Relaxed structures: LiZnN

Films of LiZnN with (110) faces were cut to different thicknesses. Each has the bulk's composition, and bare surfaces. The in-plane lattice was held at the bulk's, and all atoms relaxed.

The (110) surface of LiZnN (F-43m), 5.2 Å film, relaxed in PBE (VASP):
9
Lattice="4.926 0 0 0 3.4832 0 0 0 16.4766" pbc="T T F"
Li 1.209 0 6.253
N 2.518 1.742 6.517
Zn 3.468 0 6.664
N 0.064 0 8.238
Zn 1.356 1.742 8.238
Li 3.893 1.742 8.238
Zn 3.468 0 9.813
N 2.518 1.742 9.96
Li 1.209 0 10.224

The (110) surface of LiZnN (F-43m), 7.0 Å film, relaxed in PBE (VASP):
12
Lattice="4.926 0 0 0 3.4832 0 0 0 18.2149" pbc="T T F"
Li 1.577 0 5.394
N 2.489 1.742 6.118
Zn 3.477 0 6.674
Zn 0.97 1.742 7.387
N 0.032 0 7.959
Li 3.769 1.742 8.708
Li 1.306 0 9.507
N 2.495 1.742 10.256
Zn 3.433 0 10.828
Zn 1.014 1.742 11.541
N 0.026 0 12.097
Li 4.04 1.742 12.821

The (110) surface of LiZnN (F-43m), 8.7 Å film, relaxed in PBE (VASP):
15
Lattice="4.926 0 0 0 3.4832 0 0 0 19.9532" pbc="T T F"
Li 1.236 0 6.195
N 2.502 1.742 6.525
Zn 3.481 0 6.699
N 0.03 0 8.195
Zn 1.287 1.742 8.168
Li 3.79 1.742 8.29
Li 1.216 0 9.977
Zn 3.664 0 9.977
N 2.487 1.742 9.977
Li 3.79 1.742 11.663
N 0.03 0 11.758
Zn 1.287 1.742 11.785
Zn 3.481 0 13.254
N 2.502 1.742 13.429
Li 1.236 0 13.759

The (110) surface of LiZnN (F-43m), 10.4 Å film, relaxed in PBE (VASP):
18
Lattice="4.926 0 0 0 3.4832 0 0 0 21.6915" pbc="T T F"
Li 1.282 0 6.113
N 2.507 1.742 6.505
Zn 3.502 0 6.711
Zn 1.243 1.742 8.096
N 0.022 0 8.18
Li 3.745 1.742 8.333
Li 1.238 0 9.879
N 2.482 1.742 9.985
Zn 3.683 0 10.051
Zn 1.22 1.742 11.641
N 0.019 0 11.706
Li 3.701 1.742 11.813
Li 1.282 0 13.359
N 2.485 1.742 13.512
Zn 3.706 0 13.595
Zn 1.039 1.742 14.98
N 0.044 0 15.187
Li 3.745 1.742 15.579
